Relaxed structures: Cs2AuCl

In Cs2AuCl, every Cl atom was replaced by Br or I. Each began in the structure of Cs2AuCl, and the atoms and the lattice relaxed within its symmetry.

Cs2AuCl (P4/mmm), relaxed in PBEsol (VASP):
{"group": "P4/mmm", "cell": {"a": 4.096, "c": 8.377}, "sites": [["Au", "1c", 0.5, 0.5, 0], ["Cl", "1d", 0.5, 0.5, 0.5], ["Cs", "2g", 0, 0, 0.2605]]}

Cs2AuCl (P4/mmm), relaxed in r2SCAN (VASP):
{"group": "P4/mmm", "cell": {"a": 4.185, "c": 8.539}, "sites": [["Au", "1c", 0.5, 0.5, 0], ["Cl", "1d", 0.5, 0.5, 0.5], ["Cs", "2g", 0, 0, 0.2611]]}

Cs2AuCl (P4/mmm), relaxed in WC (Quantum ESPRESSO):
{"group": "P4/mmm", "cell": {"a": 4.079, "c": 8.344}, "sites": [["Au", "1c", 0.5, 0.5, 0], ["Cl", "1d", 0.5, 0.5, 0.5], ["Cs", "2g", 0, 0, 0.26]]}

Cs2AuCl (P4/mmm), relaxed in BEEF-vdW (VASP):
{"group": "P4/mmm", "cell": {"a": 4.358, "c": 8.863}, "sites": [["Au", "1c", 0.5, 0.5, 0], ["Cl", "1d", 0.5, 0.5, 0.5], ["Cs", "2g", 0, 0, 0.2626]]}

Cs2AuCl (P4/mmm), relaxed in r2SCAN+D3(BJ) (VASP):
{"group": "P4/mmm", "cell": {"a": 4.14, "c": 8.46}, "sites": [["Au", "1c", 0.5, 0.5, 0], ["Cl", "1d", 0.5, 0.5, 0.5], ["Cs", "2g", 0, 0, 0.2611]]}

Cs2AuCl (P4/mmm), relaxed in LDA (SIESTA):
{"group": "P4/mmm", "cell": {"a": 3.912, "c": 8.065}, "sites": [["Au", "1c", 0.5, 0.5, 0], ["Cl", "1d", 0.5, 0.5, 0.5], ["Cs", "2g", 0, 0, 0.2598]]}

Cs2AuBr (P4/mmm), relaxed in PBEsol (VASP):
{"group": "P4/mmm", "cell": {"a": 4.206, "c": 8.485}, "sites": [["Au", "1c", 0.5, 0.5, 0], ["Br", "1d", 0.5, 0.5, 0.5], ["Cs", "2g", 0, 0, 0.2509]]}

Cs2AuBr (P4/mmm), relaxed in r2SCAN (VASP):
{"group": "P4/mmm", "cell": {"a": 4.298, "c": 8.668}, "sites": [["Au", "1c", 0.5, 0.5, 0], ["Br", "1d", 0.5, 0.5, 0.5], ["Cs", "2g", 0, 0, 0.2517]]}

Cs2AuBr (P4/mmm), relaxed in WC (Quantum ESPRESSO):
{"group": "P4/mmm", "cell": {"a": 4.19, "c": 8.453}, "sites": [["Au", "1c", 0.5, 0.5, 0], ["Br", "1d", 0.5, 0.5, 0.5], ["Cs", "2g", 0, 0, 0.2502]]}

Cs2AuBr (P4/mmm), relaxed in BEEF-vdW (VASP):
{"group": "P4/mmm", "cell": {"a": 4.47, "c": 8.999}, "sites": [["Au", "1c", 0.5, 0.5, 0], ["Br", "1d", 0.5, 0.5, 0.5], ["Cs", "2g", 0, 0, 0.2545]]}

Cs2AuBr (P4/mmm), relaxed in r2SCAN+D3(BJ) (VASP):
{"group": "P4/mmm", "cell": {"a": 4.251, "c": 8.577}, "sites": [["Au", "1c", 0.5, 0.5, 0], ["Br", "1d", 0.5, 0.5, 0.5], ["Cs", "2g", 0, 0, 0.2513]]}

Cs2AuBr (P4/mmm), relaxed in LDA (SIESTA):
{"group": "P4/mmm", "cell": {"a": 4.022, "c": 8.146}, "sites": [["Au", "1c", 0.5, 0.5, 0], ["Br", "1d", 0.5, 0.5, 0.5], ["Cs", "2g", 0, 0, 0.2485]]}

Cs2AuI (P4/mmm), relaxed in PBEsol (VASP):
{"group": "P4/mmm", "cell": {"a": 4.361, "c": 8.69}, "sites": [["Au", "1c", 0.5, 0.5, 0], ["Cs", "2g", 0, 0, 0.237], ["I", "1d", 0.5, 0.5, 0.5]]}

Cs2AuI (P4/mmm), relaxed in r2SCAN (VASP):
{"group": "P4/mmm", "cell": {"a": 4.464, "c": 8.908}, "sites": [["Au", "1c", 0.5, 0.5, 0], ["Cs", "2g", 0, 0, 0.2376], ["I", "1d", 0.5, 0.5, 0.5]]}

Cs2AuI (P4/mmm), relaxed in WC (Quantum ESPRESSO):
{"group": "P4/mmm", "cell": {"a": 4.347, "c": 8.655}, "sites": [["Au", "1c", 0.5, 0.5, 0], ["Cs", "2g", 0, 0, 0.2361], ["I", "1d", 0.5, 0.5, 0.5]]}

Cs2AuI (P4/mmm), relaxed in BEEF-vdW (VASP):
{"group": "P4/mmm", "cell": {"a": 4.625, "c": 9.243}, "sites": [["Au", "1c", 0.5, 0.5, 0], ["Cs", "2g", 0, 0, 0.2426], ["I", "1d", 0.5, 0.5, 0.5]]}

Cs2AuI (P4/mmm), relaxed in r2SCAN+D3(BJ) (VASP):
{"group": "P4/mmm", "cell": {"a": 4.412, "c": 8.804}, "sites": [["Au", "1c", 0.5, 0.5, 0], ["Cs", "2g", 0, 0, 0.2367], ["I", "1d", 0.5, 0.5, 0.5]]}

Cs2AuI (P4/mmm), relaxed in LDA (SIESTA):
{"group": "P4/mmm", "cell": {"a": 4.179, "c": 8.289}, "sites": [["Au", "1c", 0.5, 0.5, 0], ["Cs", "2g", 0, 0, 0.2319], ["I", "1d", 0.5, 0.5, 0.5]]}

Cs2AuBr (P4/mmm), held on the lattice of Cs2AuCl, relaxed in HSE06 (VASP):
{"group": "P4/mmm", "cell": {"a": 4.251, "c": 8.673}, "sites": [["Au", "1c", 0.5, 0.5, 0], ["Br", "1d", 0.5, 0.5, 0.5], ["Cs", "2g", 0, 0, 0.2541]]}

Cs2AuBr (P4/mmm), held on the lattice of Cs2AuCl, relaxed in PBEsol (VASP):
{"group": "P4/mmm", "cell": {"a": 4.096, "c": 8.377}, "sites": [["Au", "1c", 0.5, 0.5, 0], ["Br", "1d", 0.5, 0.5, 0.5], ["Cs", "2g", 0, 0, 0.2502]]}

Cs2AuBr (P4/mmm), held on the lattice of Cs2AuCl, relaxed in r2SCAN (VASP):
{"group": "P4/mmm", "cell": {"a": 4.185, "c": 8.539}, "sites": [["Au", "1c", 0.5, 0.5, 0], ["Br", "1d", 0.5, 0.5, 0.5], ["Cs", "2g", 0, 0, 0.2507]]}

Cs2AuBr (P4/mmm), held on the lattice of Cs2AuCl, relaxed in WC (Quantum ESPRESSO):
{"group": "P4/mmm", "cell": {"a": 4.079, "c": 8.345}, "sites": [["Au", "1c", 0.5, 0.5, 0], ["Br", "1d", 0.5, 0.5, 0.5], ["Cs", "2g", 0, 0, 0.2495]]}

Cs2AuBr (P4/mmm), held on the lattice of Cs2AuCl, relaxed in BEEF-vdW (VASP):
{"group": "P4/mmm", "cell": {"a": 4.358, "c": 8.863}, "sites": [["Au", "1c", 0.5, 0.5, 0], ["Br", "1d", 0.5, 0.5, 0.5], ["Cs", "2g", 0, 0, 0.2541]]}

Cs2AuBr (P4/mmm), held on the lattice of Cs2AuCl, relaxed in r2SCAN+D3(BJ) (VASP):
{"group": "P4/mmm", "cell": {"a": 4.14, "c": 8.461}, "sites": [["Au", "1c", 0.5, 0.5, 0], ["Br", "1d", 0.5, 0.5, 0.5], ["Cs", "2g", 0, 0, 0.2506]]}

Cs2AuBr (P4/mmm), held on the lattice of Cs2AuCl, relaxed in LDA (SIESTA):
{"group": "P4/mmm", "cell": {"a": 3.912, "c": 8.065}, "sites": [["Au", "1c", 0.5, 0.5, 0], ["Br", "1d", 0.5, 0.5, 0.5], ["Cs", "2g", 0, 0, 0.248]]}
